Relaxed structures: Ga3Al4P6As

One point defect at a time was put into Ga3Al4P6As: Al vacancy (site 4 of 4); Al-on-Ga antisite (next to 1 As and 3 P). The perfect cell has 42 atoms. Its lattice was held, and the atoms relaxed.

A neutral Al vacancy (site 4 of 4) in Ga3Al4P6As (R3m), 42-atom cell, spin-polarized, relaxed in r2SCAN:
41
Lattice="-5.8319 -3.3671 0 5.8319 -3.3671 0 1.944 1.1224 22.2121" pbc="T T T"
Al -5.82 -3.36 0.082
Al -1.958 -3.36 0.08
Al 1.943 -3.383 0.08
P -1.94 -3.37 2.429
P 1.944 -3.363 2.429
P 0.003 0.002 2.43
Al -0.001 -2.241 3.199
Al 3.89 -2.247 3.199
P -3.887 -2.244 5.587
P 0 -2.244 5.564
P 3.888 -2.245 5.564
Ga -0.003 -4.487 6.316
Ga -1.94 -1.12 6.317
Ga 1.944 -1.126 6.316
P 0.003 -4.491 8.701
P -1.947 -1.124 8.702
P 1.944 -1.119 8.701
Al -1.944 -3.367 9.473
Al 1.944 -3.367 9.473
Al 0 0 9.473
P -1.943 -3.368 11.856
P 1.944 -3.366 11.856
P -0.001 0 11.856
Al -3.888 -2.244 12.634
Al 0 -2.244 12.636
Al 3.888 -2.245 12.636
P -3.888 -2.245 15.01
P -0.001 -2.245 15.011
P 3.887 -2.245 15.011
Ga 0 -4.49 15.789
Ga -1.945 -1.123 15.791
Ga 1.943 -1.123 15.789
As 0 -4.49 18.237
As -1.944 -1.123 18.244
As 1.944 -1.123 18.237
Ga -1.944 -3.37 19.14
Ga 1.941 -3.366 19.14
Ga 0.002 0.001 19.14
P -1.945 -3.373 21.491
P 1.938 -3.365 21.491
P 0.004 0.002 21.49

A neutral Al vacancy (site 4 of 4) in Ga3Al4P6As (R3m), 42-atom cell, spin-polarized, relaxed in PBEsol (doubtful):
41
Lattice="-5.822 -3.3613 0 5.822 -3.3613 0 1.9407 1.1204 22.1715" pbc="T T T"
Al -5.804 -3.351 0.154
Al -1.961 -3.351 0.156
Al 1.94 -3.385 0.156
P 1.94 -3.523 2.508
P -2.081 -3.282 2.508
P 0.136 0.079 2.506
Al -0.001 -2.242 3.153
Al 3.88 -2.242 3.153
P -3.88 -2.24 5.433
P 0.001 -2.24 5.526
P 3.883 -2.24 5.526
Ga 0.018 -4.49 6.251
Ga -1.956 -1.129 6.252
Ga 1.942 -1.101 6.251
P 0.009 -4.486 8.644
P -1.948 -1.124 8.645
P 1.942 -1.111 8.644
Al -1.937 -3.362 9.42
Al 1.941 -3.358 9.42
Al -0.001 -0.001 9.42
P -1.938 -3.363 11.812
P 1.941 -3.358 11.812
P -0.001 -0.001 11.812
Al -3.88 -2.24 12.592
Al 0 -2.24 12.599
Al 3.882 -2.242 12.599
P -3.88 -2.24 14.978
P -0.002 -2.24 14.983
P 3.881 -2.243 14.983
Ga 0 -4.482 15.761
Ga -1.942 -1.121 15.771
Ga 1.94 -1.12 15.761
As 0 -4.482 18.215
As -1.941 -1.121 18.229
As 1.94 -1.12 18.215
Ga -1.941 -3.368 19.15
Ga 1.935 -3.358 19.15
Ga 0.005 0.003 19.149
P -1.941 -3.373 21.494
P 1.93 -3.356 21.494
P 0.008 0.005 21.494

A neutral Al-on-Ga antisite (next to 1 As and 3 P) in Ga3Al4P6As (R3m), 42-atom cell, relaxed in r2SCAN:
42
Lattice="-5.8319 -3.3671 0 5.8319 -3.3671 0 1.944 1.1224 22.2121" pbc="T T T"
Al -1.944 -3.367 0.042
Al 1.944 -3.367 0.042
Al 0 0 0.042
P -1.944 -3.367 2.417
P 1.944 -3.367 2.417
P 0 0 2.417
Al -3.888 -2.245 3.197
Al 0 -2.245 3.198
Al 3.888 -2.245 3.197
P -3.888 -2.245 5.566
P 0 -2.245 5.566
P 3.888 -2.245 5.566
Ga 0 -4.489 6.347
Ga -1.944 -1.122 6.347
Ga 1.944 -1.122 6.347
P 0 -4.489 8.714
P -1.944 -1.122 8.714
P 1.944 -1.122 8.714
Al -1.944 -3.367 9.49
Al 1.944 -3.367 9.49
Al 0 0 9.49
P -1.945 -3.368 11.865
P 1.944 -3.366 11.865
P 0.001 0 11.865
Al 1.944 -5.61 12.646
Al -0.002 -2.246 12.646
Al 3.89 -2.246 12.646
P 1.944 -5.61 15.017
P -0.001 -2.246 15.017
P 3.889 -2.246 15.017
Ga 0 -4.489 15.795
Ga -1.944 -1.122 15.795
Al 1.944 -1.122 15.793
As 0 -4.489 18.243
As -1.944 -1.122 18.243
As 1.944 -1.122 18.239
Ga -1.945 -3.368 19.116
Ga 1.944 -3.365 19.116
Ga 0.001 -0.001 19.116
P -1.944 -3.367 21.479
P 1.944 -3.368 21.479
P -0.001 0 21.479

A neutral Al-on-Ga antisite (next to 1 As and 3 P) in Ga3Al4P6As (R3m), 42-atom cell, relaxed in PBEsol:
42
Lattice="-5.822 -3.3613 0 5.822 -3.3613 0 1.9407 1.1204 22.1715" pbc="T T T"
Al -1.94 -3.361 0.043
Al 1.94 -3.361 0.043
Al 0 0 0.043
P -1.941 -3.361 2.415
P 1.94 -3.361 2.415
P 0 0 2.415
Al -3.881 -2.241 3.193
Al 0 -2.241 3.194
Al 3.881 -2.241 3.193
P -3.881 -2.241 5.559
P 0 -2.241 5.559
P 3.882 -2.241 5.559
Ga 0 -4.482 6.335
Ga -1.941 -1.12 6.335
Ga 1.941 -1.12 6.334
P 0 -4.482 8.696
P -1.941 -1.12 8.696
P 1.941 -1.12 8.695
Al -1.941 -3.362 9.471
Al 1.941 -3.361 9.471
Al 0 0 9.471
P -1.942 -3.362 11.842
P 1.941 -3.36 11.842
P 0.001 -0.001 11.842
Al 1.941 -5.6 12.622
Al -0.002 -2.242 12.622
Al 3.883 -2.242 12.622
P 1.941 -5.598 14.989
P -0.004 -2.243 14.989
P 3.885 -2.243 14.989
Ga 0 -4.482 15.764
Ga -1.941 -1.12 15.764
Al 1.941 -1.12 15.76
As 0 -4.482 18.208
As -1.94 -1.12 18.208
As 1.941 -1.12 18.206
Ga -1.942 -3.362 19.083
Ga 1.941 -3.36 19.083
Ga 0.001 0 19.083
P -1.94 -3.361 21.44
P 1.941 -3.362 21.44
P 5.821 -3.361 21.44
